Relaxed structures: CoNi2Zn

Films of CoNi2Zn with (10-10) faces were cut to different thicknesses. Each has the bulk's composition, and bare surfaces. The in-plane lattice was held at the bulk's, and all atoms relaxed.

CoNi2Zn (R-3m), spin-polarized, relaxed in r2SCAN:
{"group": "R-3m", "cell": {"a": 2.513, "c": 24.464}, "sites": [["Co", "3a", 0, 0, 0], ["Ni", "6c", 0, 0, 0.2522], ["Zn", "3b", 0, 0, 0.5]]}

The (10-10) surface of CoNi2Zn (R-3m), 3.6 Å film, spin-polarized, relaxed in r2SCAN:
20
Lattice="24.4621 0 0 0 2.5129 0 0 0 15.89" pbc="T T F"
Ni 14.175 1.256 6.183
Co 16.175 0 6.48
Ni 3.628 1.256 6.531
Ni 18.226 1.256 6.739
Zn 20.66 1.256 6.918
Zn 5.698 0 6.988
Co 7.934 1.256 7.448
Ni 2.027 0 7.75
Ni 10.051 0 7.726
Co 0 1.256 7.945
Zn 12.231 1.256 7.945
Ni 22.435 0 8.14
Ni 14.411 0 8.164
Co 16.528 1.256 8.442
Zn 18.764 0 8.902
Zn 3.802 1.256 8.972
Ni 6.236 1.256 9.151
Co 8.287 0 9.41
Ni 20.834 1.256 9.359
Ni 10.287 1.256 9.707

The (10-10) surface of CoNi2Zn (R-3m), 3.6 Å film, spin-polarized, relaxed in PBEsol:
20
Lattice="24.1968 0 0 0 2.5028 0 0 0 15.89" pbc="T T F"
Ni 13.953 1.251 6.276
Co 15.936 0 6.6
Ni 3.594 1.251 6.644
Ni 17.962 1.251 6.73
Zn 20.368 1.251 6.855
Zn 5.667 0 7.012
Co 7.871 1.251 7.37
Ni 9.923 0 7.61
Ni 2.009 0 7.881
Co 0 1.251 7.945
Zn 12.098 1.251 7.945
Ni 22.188 0 8.009
Ni 14.274 0 8.28
Co 16.326 1.251 8.52
Zn 18.53 0 8.878
Zn 3.828 1.251 9.035
Ni 6.235 1.251 9.16
Ni 20.603 1.251 9.246
Co 8.261 0 9.29
Ni 10.243 1.251 9.614

The (10-10) surface of CoNi2Zn (R-3m), 4.3 Å film, spin-polarized, relaxed in r2SCAN:
24
Lattice="24.4621 0 0 0 2.5129 0 0 0 16.6125" pbc="T T F"
Ni 15.41 1.256 5.954
Zn 12.868 1.256 6.194
Ni 10.869 0 6.798
Co 8.834 1.256 6.77
Zn 4.435 0 6.886
Ni 6.533 1.256 7.278
Co 16.791 0 7.424
Ni 2.418 1.256 7.47
Ni 14.371 0 7.726
Zn 20.324 1.256 7.671
Ni 22.454 0 7.87
Co 0.083 1.256 7.967
Co 8.071 0 8.646
Ni 10.162 1.256 8.742
Zn 12.292 0 8.941
Ni 18.245 1.256 8.887
Ni 5.736 0 9.142
Co 15.825 1.256 9.188
Ni 1.621 0 9.335
Zn 3.719 1.256 9.726
Co 23.782 0 9.842
Ni 21.747 1.256 9.814
Zn 19.748 0 10.418
Ni 17.206 0 10.659

The (10-10) surface of CoNi2Zn (R-3m), 4.3 Å film, spin-polarized, relaxed in PBEsol:
24
Lattice="24.1968 0 0 0 2.5028 0 0 0 16.6125" pbc="T T F"
Ni 14.805 1.251 6.227
Co 8.572 1.251 6.38
Zn 12.389 1.251 6.755
Zn 4.249 0 6.94
Ni 6.361 1.251 7.075
Ni 10.362 0 7.274
Ni 22.39 0 7.341
Zn 20.272 1.251 7.261
Co 16.442 0 7.373
Ni 2.267 1.251 7.593
Ni 14.087 0 8.141
Co 8.076 0 8.286
Co 24.186 1.251 8.326
Ni 18.175 1.251 8.472
Ni 5.798 0 9.019
Co 15.821 1.251 9.24
Ni 9.872 1.251 9.271
Ni 21.901 1.251 9.339
Zn 11.99 0 9.351
Ni 1.704 0 9.538
Zn 3.816 1.251 9.673
Zn 19.873 0 9.858
Co 23.691 0 10.233
Ni 17.458 0 10.385

The (10-10) surface of CoNi2Zn (R-3m), 5.1 Å film, spin-polarized, relaxed in r2SCAN:
28
Lattice="24.4621 0 0 0 2.5129 0 0 0 17.335" pbc="T T F"
Ni 14.567 1.256 6.435
Zn 20.64 1.256 6.403
Co 8.092 1.256 6.645
Ni 2.098 1.256 6.886
Zn 4.202 0 7.124
Ni 10.07 0 7.221
Co 16.413 0 7.256
Ni 22.546 0 7.45
Zn 12.193 1.256 7.514
Ni 18.408 1.256 7.786
Ni 6.128 1.256 7.994
Co 0.056 1.256 8.057
Ni 14.219 0 8.41
Co 8.154 0 8.668
Zn 20.385 0 8.668
Ni 2.089 0 8.925
Ni 10.181 1.256 9.341
Co 16.252 1.256 9.278
Ni 22.363 1.256 9.549
Zn 4.115 1.256 9.821
Ni 18.224 0 9.885
Ni 6.238 0 10.114
Co 24.357 0 10.079
Zn 12.106 0 10.211
Ni 14.21 1.256 10.449
Co 8.216 1.256 10.69
Ni 1.741 1.256 10.9
Zn 20.13 1.256 10.932

The (10-10) surface of CoNi2Zn (R-3m), 5.1 Å film, spin-polarized, relaxed in PBEsol:
28
Lattice="24.1968 0 0 0 2.5028 0 0 0 17.335" pbc="T T F"
Zn 20.375 1.251 6.373
Ni 14.381 1.251 6.45
Co 8.01 1.251 6.68
Ni 2.022 1.251 6.855
Zn 4.105 0 7.182
Ni 9.965 0 7.195
Co 16.217 0 7.264
Ni 22.273 0 7.4
Zn 12.081 1.251 7.514
Ni 18.183 1.251 7.802
Ni 6.038 1.251 8.024
Co 0.017 1.251 8.072
Ni 14.093 0 8.45
Co 8.066 0 8.668
Zn 20.164 0 8.668
Ni 2.038 0 8.885
Ni 10.093 1.251 9.311
Co 16.114 1.251 9.263
Ni 22.145 1.251 9.533
Zn 4.05 1.251 9.821
Ni 18.055 0 9.935
Ni 6.166 0 10.14
Co 24.111 0 10.071
Zn 12.026 0 10.153
Ni 14.109 1.251 10.481
Co 8.121 1.251 10.655
Ni 1.75 1.251 10.885
Zn 19.953 1.251 10.962

The (10-10) surface of CoNi2Zn (R-3m), 5.8 Å film, spin-polarized, relaxed in r2SCAN:
32
Lattice="24.4621 0 0 0 2.5129 0 0 0 18.0576" pbc="T T F"
Zn 4.492 0 6.389
Co 8.359 1.256 6.475
Ni 14.686 1.256 6.734
Zn 20.606 1.256 6.907
Ni 22.762 0 7.048
Ni 2.417 1.256 6.988
Ni 10.243 0 7.243
Co 16.513 0 7.541
Ni 6.272 1.256 7.6
Zn 12.316 1.256 7.689
Co 0.187 1.256 7.969
Ni 18.449 1.256 8.272
Co 8.174 0 8.484
Ni 14.259 0 8.708
Zn 4.122 1.256 8.804
Ni 1.99 0 8.998
Ni 22.472 1.256 9.059
Zn 20.34 0 9.254
Ni 10.203 1.256 9.35
Co 16.288 1.256 9.574
Ni 6.013 0 9.785
Co 24.276 0 10.089
Zn 12.146 0 10.369
Ni 18.19 0 10.458
Co 7.949 1.256 10.516
Ni 14.219 1.256 10.815
Ni 1.7 1.256 11.01
Ni 22.045 0 11.07
Zn 3.856 0 11.151
Ni 9.776 0 11.324
Co 16.103 0 11.583
Zn 19.97 1.256 11.668

The (10-10) surface of CoNi2Zn (R-3m), 5.8 Å film, spin-polarized, relaxed in PBEsol:
32
Lattice="24.1968 0 0 0 2.5028 0 0 0 18.0576" pbc="T T F"
Zn 4.44 0 6.382
Co 8.268 1.251 6.464
Ni 14.491 1.251 6.764
Zn 20.386 1.251 6.909
Ni 22.523 0 7.046
Ni 2.395 1.251 6.992
Ni 10.132 0 7.188
Co 16.296 0 7.594
Ni 6.202 1.251 7.595
Zn 12.186 1.251 7.712
Co 0.167 1.251 7.995
Ni 18.233 1.251 8.268
Co 8.088 0 8.454
Ni 14.105 0 8.764
Zn 4.08 1.251 8.803
Ni 1.972 0 8.997
Ni 22.225 1.251 9.06
Zn 20.116 0 9.255
Ni 10.092 1.251 9.293
Co 16.109 1.251 9.604
Ni 5.963 0 9.789
Co 24.029 0 10.062
Zn 12.01 0 10.346
Ni 17.994 0 10.463
Co 7.9 1.251 10.463
Ni 14.064 1.251 10.869
Ni 1.674 1.251 11.012
Zn 3.81 0 11.149
Ni 21.802 0 11.066
Ni 9.706 0 11.293
Co 15.929 0 11.594
Zn 19.757 1.251 11.676
